Relaxed structures: Au

Films of Au with (111) faces were cut to different thicknesses. Each has the bulk's composition, and bare surfaces. The in-plane lattice was held at the bulk's, and all atoms relaxed.

The (111) surface of Au (Fm-3m), 4.7 Å film, relaxed in LDA (VASP):
2
Lattice="2.8665 0 0 -1.4332 2.4825 0 0 0 15.3355" pbc="T T F"
Au 1.433 0.827 6.48
Au 0 1.655 8.856

The (111) surface of Au (Fm-3m), 7.0 Å film, relaxed in LDA (VASP):
3
Lattice="2.8665 0 0 -1.4332 2.4825 0 0 0 17.671" pbc="T T F"
Au 1.433 0.827 6.473
Au 0 1.655 8.836
Au 0 0 11.198

The (111) surface of Au (Fm-3m), 9.3 Å film, relaxed in LDA (VASP):
4
Lattice="2.8665 0 0 -1.4332 2.4825 0 0 0 20.0065" pbc="T T F"
Au 1.433 0.827 6.483
Au 0 1.655 8.841
Au 0 0 11.166
Au 1.433 0.827 13.524

The (111) surface of Au (Fm-3m), 11.7 Å film, relaxed in LDA (VASP):
5
Lattice="2.8665 0 0 -1.4332 2.4825 0 0 0 22.342" pbc="T T F"
Au 1.433 0.827 6.491
Au 0 1.655 8.843
Au 0 0 11.171
Au 1.433 0.827 13.499
Au 0 1.655 15.851
